Relaxed structures: Ti4SnS10

Biaxial strain was applied to Ti4SnS10 in the (001) plane. Positive strain is tensile. Indices refer to the conventional cell of the ordered crystal (C2/m). The atoms and the rest of the lattice relaxed, so that the only stress is the imposed one.

Ti4SnS10 (C2/m), relaxed in HSE06+D3 (VASP):
{"group": "C2/m", "cell": {"a": 13.167, "b": 3.446, "c": 13.469, "beta": 90.01}, "sites": [["S", "4i", 0.0328, 0.5, 0.6907], ["S", "4i", 0.0713, 0, 0.1112], ["S", "4i", 0.1328, 0, 0.4679], ["S", "4i", 0.1731, 0.5, 0.92], ["S", "4i", 0.2217, 0.5, 0.2732], ["Sn", "2d", 0, 0.5, 0.5], ["Ti", "4i", 0.0921, 0, 0.2849], ["Ti", "4i", 0.201, 0.5, 0.098]]}

Ti4SnS10 (C2/m), +1.2% biaxial strain in the (001) plane, relaxed in HSE06+D3 (VASP):
{"group": "C2/m", "cell": {"a": 13.322, "b": 3.488, "c": 13.369, "beta": 90.23}, "sites": [["S", "4i", 0.0303, 0.5, 0.6921], ["S", "4i", 0.0737, 0, 0.1103], ["S", "4i", 0.1311, 0, 0.4697], ["S", "4i", 0.1748, 0.5, 0.9189], ["S", "4i", 0.2205, 0.5, 0.2748], ["Sn", "2d", 0, 0.5, 0.5], ["Ti", "4i", 0.0928, 0, 0.2851], ["Ti", "4i", 0.2015, 0.5, 0.0983]]}

Ti4SnS10 (C2/m), +1.2% biaxial strain in the (001) plane, relaxed in rev-vdW-DF2 (VASP):
{"group": "C2/m", "cell": {"a": 12.977, "b": 3.503, "c": 13.356, "beta": 91.82}, "sites": [["S", "4i", 0.0341, 0.5, 0.6954], ["S", "4i", 0.0695, 0, 0.1074], ["S", "4i", 0.1367, 0, 0.4704], ["S", "4i", 0.1701, 0.5, 0.917], ["S", "4i", 0.2256, 0.5, 0.2763], ["Sn", "2d", 0, 0.5, 0.5], ["Ti", "4i", 0.0925, 0, 0.2827], ["Ti", "4i", 0.2027, 0.5, 0.0988]]}

Ti4SnS10 (C2/m), +1.2% biaxial strain in the (001) plane, relaxed in r2SCAN+D3(BJ) (VASP):
{"group": "C2/m", "cell": {"a": 13.056, "b": 3.505, "c": 13.348, "beta": 91.71}, "sites": [["S", "4i", 0.0319, 0.5, 0.6932], ["S", "4i", 0.0713, 0, 0.1097], ["S", "4i", 0.1342, 0, 0.4723], ["S", "4i", 0.1716, 0.5, 0.9178], ["S", "4i", 0.2247, 0.5, 0.2766], ["Sn", "2d", 0, 0.5, 0.5], ["Ti", "4i", 0.0939, 0, 0.2855], ["Ti", "4i", 0.2023, 0.5, 0.0989]]}

Ti4SnS10 (C2/m), +2.4% biaxial strain in the (001) plane, relaxed in HSE06+D3 (VASP):
{"group": "C2/m", "cell": {"a": 13.479, "b": 3.529, "c": 13.274, "beta": 90.36}, "sites": [["S", "4i", 0.0278, 0.5, 0.6934], ["S", "4i", 0.076, 0, 0.1093], ["S", "4i", 0.1294, 0, 0.4712], ["S", "4i", 0.1765, 0.5, 0.9178], ["S", "4i", 0.2192, 0.5, 0.2761], ["Sn", "2d", 0, 0.5, 0.5], ["Ti", "4i", 0.0934, 0, 0.2852], ["Ti", "4i", 0.2019, 0.5, 0.0986]]}

Ti4SnS10 (C2/m), +2.4% biaxial strain in the (001) plane, relaxed in rev-vdW-DF2 (VASP):
{"group": "C2/m", "cell": {"a": 13.13, "b": 3.544, "c": 13.276, "beta": 91.85}, "sites": [["S", "4i", 0.032, 0.5, 0.6964], ["S", "4i", 0.0717, 0, 0.1066], ["S", "4i", 0.1349, 0, 0.4714], ["S", "4i", 0.1721, 0.5, 0.9161], ["S", "4i", 0.2239, 0.5, 0.2774], ["Sn", "2d", 0, 0.5, 0.5], ["Ti", "4i", 0.0925, 0, 0.2827], ["Ti", "4i", 0.2031, 0.5, 0.0991]]}

Ti4SnS10 (C2/m), +2.4% biaxial strain in the (001) plane, relaxed in r2SCAN+D3(BJ) (VASP):
{"group": "C2/m", "cell": {"a": 13.21, "b": 3.547, "c": 13.266, "beta": 91.77}, "sites": [["S", "4i", 0.0297, 0.5, 0.6941], ["S", "4i", 0.0735, 0, 0.1089], ["S", "4i", 0.1325, 0, 0.4735], ["S", "4i", 0.1734, 0.5, 0.9169], ["S", "4i", 0.2232, 0.5, 0.2778], ["Sn", "2d", 0, 0.5, 0.5], ["Ti", "4i", 0.0942, 0, 0.2856], ["Ti", "4i", 0.2027, 0.5, 0.0991]]}

Ti4SnS10 (C2/m), +3.6% biaxial strain in the (001) plane, relaxed in HSE06+D3 (VASP):
{"group": "C2/m", "cell": {"a": 13.637, "b": 3.57, "c": 13.176, "beta": 90.5}, "sites": [["S", "4i", 0.0255, 0.5, 0.6946], ["S", "4i", 0.0781, 0, 0.1083], ["S", "4i", 0.1277, 0, 0.4726], ["S", "4i", 0.1783, 0.5, 0.9167], ["S", "4i", 0.2177, 0.5, 0.2775], ["Sn", "2d", 0, 0.5, 0.5], ["Ti", "4i", 0.0938, 0, 0.2853], ["Ti", "4i", 0.2022, 0.5, 0.0988]]}

Ti4SnS10 (C2/m), +3.6% biaxial strain in the (001) plane, relaxed in rev-vdW-DF2 (VASP):
{"group": "C2/m", "cell": {"a": 13.284, "b": 3.586, "c": 13.194, "beta": 91.9}, "sites": [["S", "4i", 0.0298, 0.5, 0.6974], ["S", "4i", 0.0739, 0, 0.1057], ["S", "4i", 0.1332, 0, 0.4725], ["S", "4i", 0.174, 0.5, 0.9152], ["S", "4i", 0.2222, 0.5, 0.2786], ["Sn", "2d", 0, 0.5, 0.5], ["Ti", "4i", 0.0927, 0, 0.2827], ["Ti", "4i", 0.2035, 0.5, 0.0994]]}

Ti4SnS10 (C2/m), +3.6% biaxial strain in the (001) plane, relaxed in r2SCAN+D3(BJ) (VASP):
{"group": "C2/m", "cell": {"a": 13.365, "b": 3.588, "c": 13.183, "beta": 91.79}, "sites": [["S", "4i", 0.0276, 0.5, 0.6951], ["S", "4i", 0.0756, 0, 0.108], ["S", "4i", 0.1308, 0, 0.4746], ["S", "4i", 0.1753, 0.5, 0.916], ["S", "4i", 0.2215, 0.5, 0.2789], ["Sn", "2d", 0, 0.5, 0.5], ["Ti", "4i", 0.0945, 0, 0.2857], ["Ti", "4i", 0.203, 0.5, 0.0994]]}

Ti4SnS10 (C2/m), +3.6% biaxial strain in the (001) plane, other dimensions held, relaxed in HSE06+D3 (VASP):
{"group": "C2/m", "cell": {"a": 13.64, "b": 3.57, "c": 13.477, "beta": 90.01}, "sites": [["S", "4i", 0.0259, 0.5, 0.6919], ["S", "4i", 0.0778, 0, 0.1107], ["S", "4i", 0.1269, 0, 0.469], ["S", "4i", 0.1786, 0.5, 0.9196], ["S", "4i", 0.2168, 0.5, 0.274], ["Sn", "2d", 0, 0.5, 0.5], ["Ti", "4i", 0.0926, 0, 0.2843], ["Ti", "4i", 0.2022, 0.5, 0.0988]]}

Ti4SnS10 (C2/m), +3.6% biaxial strain in the (001) plane, other dimensions held, relaxed in rev-vdW-DF2 (VASP):
{"group": "C2/m", "cell": {"a": 13.286, "b": 3.586, "c": 13.438, "beta": 91.8}, "sites": [["S", "4i", 0.0303, 0.5, 0.6957], ["S", "4i", 0.0736, 0, 0.1072], ["S", "4i", 0.1324, 0, 0.4697], ["S", "4i", 0.1743, 0.5, 0.9173], ["S", "4i", 0.2212, 0.5, 0.276], ["Sn", "2d", 0, 0.5, 0.5], ["Ti", "4i", 0.0913, 0, 0.2815], ["Ti", "4i", 0.2036, 0.5, 0.0996]]}

Ti4SnS10 (C2/m), +3.6% biaxial strain in the (001) plane, other dimensions held, relaxed in r2SCAN+D3(BJ) (VASP):
{"group": "C2/m", "cell": {"a": 13.367, "b": 3.588, "c": 13.436, "beta": 91.66}, "sites": [["S", "4i", 0.028, 0.5, 0.6932], ["S", "4i", 0.0753, 0, 0.1097], ["S", "4i", 0.1301, 0, 0.4718], ["S", "4i", 0.1755, 0.5, 0.9182], ["S", "4i", 0.2207, 0.5, 0.2762], ["Sn", "2d", 0, 0.5, 0.5], ["Ti", "4i", 0.0932, 0, 0.2846], ["Ti", "4i", 0.2031, 0.5, 0.0996]]}
